Trigonal ScCo8Ni3Ga4 from first principles

The starting structure is that of ScFe3Co8Ga4 (R-3m), with Fe replaced by Ni.

VASP relaxed the atoms and the lattice in PBE, with PBE PAW potentials (Sc_sv, Co, Ni_pv, Ga_d), a 520 eV cutoff, Gaussian smearing of 0.1 eV and 7×7×7 k-points along the computed cell's own vectors. The spins are collinear and spin–orbit coupling is left out, so no moment has an orbital part. An atom's moment is the part within a sphere round it, so the atoms' moments needn't add up to the cell's. In a test, such moments on V to Ni lay typically 0.2 to 0.4 μB from measured ordered moments.

Computing times, on virtual CPUs of a shared Intel Xeon server
Method | k-points | Work | Runs | Total CPU time
PBE (VASP) | 7×7×7 | 1 cell of 16 atoms, relaxed | 4 | 6.5 h
A total includes any relaxation, mostly from another method's geometry, and further runs for band edges, spin states, other properties or references, whose cells and meshes can differ.

The PBE formation energy is against the pure elements, each relaxed by the same method, and has no fitted corrections. In a test on known compounds, such values lay typically 0.05 eV per atom from measured enthalpies, and over 0.18 in one case of ten. It doesn't show whether the crystal is stable against other compounds.

The crystal is trigonal, R-3m (No. 166, hexagonal axes), with a = 4.063 Å, c = 40.029 Å. These and the sites are of the conventional cell, and the computed one has 16 atoms.

Element | Site | Position | Spin moment in PBE (μB)
Sc | 3a | 0, 0, 0 | −0.17
Co | 6c | 0, 0, 0.1873 | 1.18
Co | 6c | 0, 0, 0.0654 | 0.92
Co | 6c | 0, 0, 0.3094 | 0.48
Co | 6c | 0, 0, 0.4388 | 1.14
Ni | 6c | 0, 0, 0.2483 | 0.59
Ni | 3b | 0, 0, 1/2 | 0.59
Ga | 6c | 0, 0, 0.1261 | −0.07
Ga | 6c | 0, 0, 0.3772 | −0.05

Property | Method and value
Net spin moment of the 16-atom cell | PBE gives 8.38 μB
Formation energy | PBE gives −0.168 eV/atom
Volume | PBE gives 11.92 Å³ per atom

In PBE the state given has parallel spins, and no gap or one of under 0.1 eV. Its spins started with sizes of 2.5 μB on Co and 1.5 μB on Ni. The crystal was first relaxed from a start with parallel spins, and two other patterns of signs were then tried at that geometry. Both ended with much the same moments as the first. An order that wasn't tried may lie lower. The relaxation kept the symmetry of the atoms and their starting spins. Any distortions of under 0.02 Å were then averaged out.